Relaxed structures: Fe2Ni9Pb

In Fe2Ni9Pb, every Pb atom was replaced by Si or Sn. Each began in the structure of Fe2Ni9Pb, and the atoms and the lattice relaxed within its symmetry.

Fe2Ni9Pb (P4/mmm), spin-polarized, relaxed in PBEsol (VASP):
{"group": "P4/mmm", "cell": {"a": 3.594, "c": 10.663}, "sites": [["Fe", "2g", 0, 0, 0.3421], ["Ni", "1c", 0.5, 0.5, 0], ["Ni", "2e", 0, 0.5, 0.5], ["Ni", "2h", 0.5, 0.5, 0.3421], ["Ni", "4i", 0, 0.5, 0.1877], ["Pb", "1a", 0, 0, 0]]}

Fe2Ni9Pb (P4/mmm), spin-polarized, relaxed in rVV10 (our DFT code) (doubtful: the result may have an error that comes from the set-up or the analysis):
{"group": "P4/mmm", "cell": {"a": 3.67, "c": 10.929}, "sites": [["Fe", "2g", 0, 0, 0.3426], ["Ni", "1c", 0.5, 0.5, 0], ["Ni", "2e", 0, 0.5, 0.5], ["Ni", "2h", 0.5, 0.5, 0.3425], ["Ni", "4i", 0, 0.5, 0.1889], ["Pb", "1a", 0, 0, 0]]}

Fe2Ni9Si (P4/mmm), spin-polarized, relaxed in PBEsol (VASP):
{"group": "P4/mmm", "cell": {"a": 3.487, "c": 10.39}, "sites": [["Fe", "2g", 0, 0, 0.3327], ["Ni", "1c", 0.5, 0.5, 0], ["Ni", "2e", 0, 0.5, 0.5], ["Ni", "2h", 0.5, 0.5, 0.3322], ["Ni", "4i", 0, 0.5, 0.1649], ["Si", "1a", 0, 0, 0]]}

Fe2Ni9Si (P4/mmm), spin-polarized, relaxed in rVV10 (our DFT code):
{"group": "P4/mmm", "cell": {"a": 3.554, "c": 10.613}, "sites": [["Fe", "2g", 0, 0, 0.3324], ["Ni", "1c", 0.5, 0.5, 0], ["Ni", "2e", 0, 0.5, 0.5], ["Ni", "2h", 0.5, 0.5, 0.3318], ["Ni", "4i", 0, 0.5, 0.164], ["Si", "1a", 0, 0, 0]]}

Fe2Ni9Sn (P4/mmm), spin-polarized, relaxed in rVV10 (our DFT code):
{"group": "P4/mmm", "cell": {"a": 3.64, "c": 10.826}, "sites": [["Fe", "2g", 0, 0, 0.3397], ["Ni", "1c", 0.5, 0.5, 0], ["Ni", "2e", 0, 0.5, 0.5], ["Ni", "2h", 0.5, 0.5, 0.3395], ["Ni", "4i", 0, 0.5, 0.182], ["Sn", "1a", 0, 0, 0]]}

Fe2Ni9Sn (P4/mmm), spin-polarized, relaxed in r2SCAN (our DFT code):
{"group": "P4/mmm", "cell": {"a": 3.583, "c": 10.694}, "sites": [["Fe", "2g", 0, 0, 0.3394], ["Ni", "1c", 0.5, 0.5, 0], ["Ni", "2e", 0, 0.5, 0.5], ["Ni", "2h", 0.5, 0.5, 0.3389], ["Ni", "4i", 0, 0.5, 0.1809], ["Sn", "1a", 0, 0, 0]]}
